MoSO4 (Cmmm)

MoSO4 was built from SnTeO4 (Cmmm; itself made from SnO2 by substitution) by replacing Sn by Mo, then replacing Te by S.

VASP relaxed the cell in PBEsol, with PBE PAW potentials (O, S, Mo_sv), a 520 eV cutoff, Gaussian smearing of 0.1 eV. A copy was also relaxed with the machine-learned potential PET-OMat-S.

Computing times, on virtual CPUs of a shared server
Method | k-points | One run
PBEsol (VASP) | 8×8×11 | 66 s on 1 CPU
PET-OMat-S | n/a | under 1 s on 1 CPU
One run is the wall time to compute the 6-atom cell from scratch, at fixed geometry with those k-points, plus any analysis of its bands, orbitals and charges, which differs between methods.

A machine-learned potential finds that this structure, once disturbed, distorts and gains at least 426 meV per atom. The density of states is a broadened average over interpolated bands, and can be 20% or more from the value at the Fermi level itself. The formation energy's elemental references include the S8 molecule.

Property | PBEsol | PET-OMat-S
Formation energy (eV/atom) | −1.048 | n/a
Volume per atom (Å³) | 10.51 | 11.05
Bulk modulus (GPa) | n/a | 180
Density of states at E_F (states/eV per atom) | 0.42 | n/a

It has no band gap in PBEsol, and the states at the Fermi level are mainly Mo d and O p.

At 0 K, PET-OMat-S finds it unstable, with imaginary vibration at the zone centre (down to 459i cm⁻¹).

data_MoSO4
_symmetry_space_group_name_H-M 'Cmmm'
_symmetry_Int_Tables_number 65
_cell_length_a 6.454
_cell_length_b 6.508
_cell_length_c 3.004
_cell_angle_alpha 90
_cell_angle_beta 90
_cell_angle_gamma 90
loop_
_atom_site_label
_atom_site_fract_x
_atom_site_fract_y
_atom_site_fract_z
O1 0.2038 0 0.5
O2 0 0.2886 0
Mo1 0 0.5 0.5
S1 0 0 0